Computed properties of BaScAgSe3 (Cmcm)

This crystal was derived from BaYAgSe3 (Cmcm) by replacing Y by Sc.

Structure relaxed by HSE06 in our DFT code. Relaxed separately: r2SCAN (our DFT code), the machine-learned potential PET-OMAD-S and r2SCAN+D3(BJ) (our DFT code).

Computing times, on virtual CPUs of a shared Intel Xeon server
Method | k-points | One run
HSE06 (our DFT code) | 5×5×2 | 96 s on 4 CPUs
r2SCAN (our DFT code) | 6×6×2 | 2.5 min on 1 CPU
r2SCAN+D3(BJ) (our DFT code) | 6×6×2 | 70 s on 1 CPU
DD-RSH-CAM (VASP) | 3×3×1 | not given
PET-OMAD-S | n/a | under 1 s on 1 CPU
One run is the wall time to compute the 12-atom cell from scratch, at fixed geometry with those k-points, plus any analysis of its bands, orbitals and charges, which differs between methods. One run of DD-RSH-CAM (VASP) leaves out the run for its permittivity. Semilocal runs correct the energies, forces and stresses of HSE06 (our DFT code) for a coarse k-mesh, and a single run's time leaves them out.

The HSE06 k-mesh is coarse, which can put its gap about 0.05 eV off.

Property | HSE06 | r2SCAN | PET-OMAD-S | r2SCAN+D3(BJ)
Band gap (eV) | 1.74 | 1.22 | n/a | 1.19
Formation energy (eV/atom) | −1.630 | −1.660 | −1.444 | −1.676
Volume per atom (Å³) | 25.53 | 25.60 | 24.50 | 25.03
Bulk modulus (GPa) | n/a | n/a | 51 | n/a
Harmonic-mean electron mass (m_e) | n/a | 0.814 | n/a | 0.809
Harmonic-mean hole mass (m_e) | n/a | 0.45 | n/a | 0.44
Shear modulus (GPa) | n/a | n/a | 28 | n/a
Debye temperature from elasticity (K) | n/a | n/a | 246 | n/a
Highest TO phonon at Γ (cm⁻¹) | 229 | 224 | 221 | n/a

In HSE06 the gap is indirect. GAM in the program VASP disagrees on the volume per atom, giving 27.50 Å³.

At 0 K, HSE06 finds no imaginary vibration at the zone centre.

The crystal is orthorhombic (Cmcm). Its primitive cell in POSCAR format:
BaScAgSe3
1.0
2.0823 -7.038 0
2.0823 7.038 0
0 0 10.4507
Se Sc Ag Ba
6 2 2 2
Direct
0.9237 0.0763 0.25
0.0763 0.9237 0.75
0.6306 0.3694 0.0406
0.3694 0.6306 0.9594
0.3694 0.6306 0.5406
0.6306 0.3694 0.4594
0 0 0
0 0 0.5
0.534 0.466 0.25
0.466 0.534 0.75
0.2488 0.7512 0.25
0.7512 0.2488 0.75